Zr4Fe2IrRh (P4/mmm)

Zr4Fe2IrRh was built from Ti2FeIr (Fm-3m) by making a 1 + 1 superlattice of Ir and Rh (001) planes, then replacing Ti by Zr.

We optimised the atoms and lattice with plane-wave PBEsol in VASP, keeping the symmetry. We then ran r2SCAN (GPAW) on the result. For comparison we relaxed it with the machine-learned potential PET-OMat-S.

Computing times, on virtual CPUs of a shared Intel Xeon server
Method | k-points | One run
PBEsol (VASP) | 9×9×6 | not given
r2SCAN (GPAW) | 9×9×6 | 5.9 min on 8 CPUs
PET-OMat-S | n/a | under 1 s on 1 CPU
PBEsol+DMFT (w2dynamics) | 8×8×6 | not given
One run is the wall time to compute the 8-atom cell from scratch, at fixed geometry with those k-points, plus any analysis of its bands, orbitals and charges, which differs between methods. DMFT's k-points and times are for primitive cells, which can have fewer atoms, and one run covers its bands and all the iterations of its loop.

The density of states is a broadened average over interpolated bands, and can be 20% or more from the value at the Fermi level itself. Bulk Zr4Fe2IrRh was computed with parallel spins. At its relaxed geometry under PBEsol, the lower of two antiparallel starts ends within 15 meV per magnetic atom, so the true order is left open.

The crystal is tetragonal (P4/mmm). Its primitive cell in fractional coordinates:
a, b, c = 4.541, 4.541, 6.414 Å; α, β, γ = 90°, 90°, 90°
Zr 0.5 0 0.2495
Zr 0 0.5 0.7505
Zr 0 0.5 0.2495
Zr 0.5 0 0.7505
Fe 0 0 0
Fe 0.5 0.5 0.5
Rh 0.5 0.5 0
Ir 0 0 0.5

Property | PBEsol | PET-OMat-S | r2SCAN
Formation energy (eV/atom) | −0.518 | −0.520 | n/a
Spin moment per atom (μB) | 0.24 | n/a | 0.27
Volume per atom (Å³) | 16.54 | 17.22 | n/a
Bulk modulus (GPa) | n/a | 157 | n/a
Density of states at E_F (states/eV per atom) | 0.64 | n/a | 0.46

It has no band gap in PBEsol, and the states at the Fermi level are mainly Fe d and Zr d. Dynamical mean-field theory (PBEsol+DMFT in w2dynamics; U = 6.6 eV and J = 0.82 eV on Fe d; U = 4.5 eV and J = 0.67 eV on Rh d) describes the paramagnet at 600 K. Such results depend on U and J. The paramagnet is a metal whose quasiparticles are damped, so its mass enhancement is rough. It has a mass enhancement of 2.0 and unscreened d moments of up to 1.0 μB.

At 0 K, PET-OMat-S finds no imaginary vibration in a supercell of 64 atoms.